Relaxed structures: Mn3CoFe6Ni6

A uniaxial stress strained Mn3CoFe6Ni6 along [001]. Positive strain is tensile. The atoms and the rest of the lattice relaxed, so that the only stress is the imposed one.

Mn3CoFe6Ni6 (I4mm), spin-polarized, relaxed in PBEsol:
{"group": "I4mm", "cell": {"a": 4.873, "c": 14.737}, "sites": [["Co", "2a", 0, 0, 0.9974], ["Fe", "4b", 0, 0.5, 0.495], ["Fe", "8c", 0.2499, 0.2499, 0.6242], ["Mn", "2a", 0, 0, 0.2564], ["Mn", "2a", 0, 0, 0.4945], ["Mn", "2a", 0, 0, 0.7566], ["Ni", "4b", 0, 0.5, 0.2524], ["Ni", "8c", 0.2492, 0.2492, 0.8759]]}

Mn3CoFe6Ni6 (I4mm), -1.5% uniaxial strain along [001], spin-polarized, relaxed in PBEsol:
{"group": "I4mm", "cell": {"a": 4.892, "c": 14.52}, "sites": [["Co", "2a", 0, 0, 0.9975], ["Fe", "4b", 0, 0.5, 0.495], ["Fe", "8c", 0.2499, 0.2499, 0.6243], ["Mn", "2a", 0, 0, 0.2557], ["Mn", "2a", 0, 0, 0.495], ["Mn", "2a", 0, 0, 0.7562], ["Ni", "4b", 0, 0.5, 0.2525], ["Ni", "8c", 0.2494, 0.2494, 0.8758]]}

Mn3CoFe6Ni6 (I4mm), -1.5% uniaxial strain along [001], spin-polarized, relaxed in r2SCAN (doubtful):
{"group": "I4mm", "cell": {"a": 5.03, "c": 14.764}, "sites": [["Co", "2a", 0, 0, 0.9932], ["Fe", "4b", 0, 0.5, 0.4952], ["Fe", "8c", 0.2482, 0.2482, 0.1245], ["Mn", "2a", 0, 0, 0.2605], ["Mn", "2a", 0, 0, 0.4912], ["Mn", "2a", 0, 0, 0.7572], ["Ni", "4b", 0, 0.5, 0.2544], ["Ni", "8c", 0.2466, 0.2466, 0.8752]]}

Mn3CoFe6Ni6 (I4mm), +1.5% uniaxial strain along [001], spin-polarized, relaxed in PBEsol:
{"group": "I4mm", "cell": {"a": 4.854, "c": 14.962}, "sites": [["Co", "2a", 0, 0, 0.9973], ["Fe", "4b", 0, 0.5, 0.495], ["Fe", "8c", 0.2499, 0.2499, 0.6241], ["Mn", "2a", 0, 0, 0.2568], ["Mn", "2a", 0, 0, 0.4942], ["Mn", "2a", 0, 0, 0.7569], ["Ni", "4b", 0, 0.5, 0.2523], ["Ni", "8c", 0.2492, 0.2492, 0.876]]}

Mn3CoFe6Ni6 (I4mm), +1.5% uniaxial strain along [001], spin-polarized, relaxed in r2SCAN:
{"group": "I4mm", "cell": {"a": 4.974, "c": 15.213}, "sites": [["Co", "2a", 0, 0, 0.9933], ["Fe", "4b", 0, 0.5, 0.4959], ["Fe", "8c", 0.2485, 0.2485, 0.1244], ["Mn", "2a", 0, 0, 0.2596], ["Mn", "2a", 0, 0, 0.4907], ["Mn", "2a", 0, 0, 0.757], ["Ni", "4b", 0, 0.5, 0.2548], ["Ni", "8c", 0.2468, 0.2468, 0.875]]}

Mn3CoFe6Ni6 (I4mm), +3% uniaxial strain along [001], spin-polarized, relaxed in PBEsol:
{"group": "I4mm", "cell": {"a": 4.834, "c": 15.184}, "sites": [["Co", "2a", 0, 0, 0.9973], ["Fe", "4b", 0, 0.5, 0.495], ["Fe", "8c", 0.2498, 0.2498, 0.624], ["Mn", "2a", 0, 0, 0.257], ["Mn", "2a", 0, 0, 0.494], ["Mn", "2a", 0, 0, 0.7571], ["Ni", "4b", 0, 0.5, 0.2522], ["Ni", "8c", 0.2492, 0.2492, 0.876]]}

Mn3CoFe6Ni6 (I4mm), +3% uniaxial strain along [001], spin-polarized, relaxed in r2SCAN:
{"group": "I4mm", "cell": {"a": 4.95, "c": 15.438}, "sites": [["Co", "2a", 0, 0, 0.9933], ["Fe", "4b", 0, 0.5, 0.4962], ["Fe", "8c", 0.2487, 0.2487, 0.1244], ["Mn", "2a", 0, 0, 0.2593], ["Mn", "2a", 0, 0, 0.4904], ["Mn", "2a", 0, 0, 0.757], ["Ni", "4b", 0, 0.5, 0.2549], ["Ni", "8c", 0.2469, 0.2469, 0.875]]}

Mn3CoFe6Ni6 (I4mm), +3% uniaxial strain along [001], other dimensions held, spin-polarized, relaxed in PBEsol:
{"group": "I4mm", "cell": {"a": 4.873, "c": 15.184}, "sites": [["Co", "2a", 0, 0, 0.9972], ["Fe", "4b", 0, 0.5, 0.4951], ["Fe", "8c", 0.2499, 0.2499, 0.1239], ["Mn", "2a", 0, 0, 0.2577], ["Mn", "2a", 0, 0, 0.4934], ["Mn", "2a", 0, 0, 0.7572], ["Ni", "4b", 0, 0.5, 0.2523], ["Ni", "8c", 0.2488, 0.2488, 0.876]]}

Mn3CoFe6Ni6 (I4mm), +3% uniaxial strain along [001], other dimensions held, spin-polarized, relaxed in r2SCAN:
{"group": "I4mm", "cell": {"a": 5.0, "c": 15.438}, "sites": [["Co", "2a", 0, 0, 0.9929], ["Fe", "4b", 0, 0.5, 0.4959], ["Fe", "8c", 0.2485, 0.2485, 0.1243], ["Mn", "2a", 0, 0, 0.2598], ["Mn", "2a", 0, 0, 0.4901], ["Mn", "2a", 0, 0, 0.7572], ["Ni", "4b", 0, 0.5, 0.2551], ["Ni", "8c", 0.2467, 0.2467, 0.8751]]}
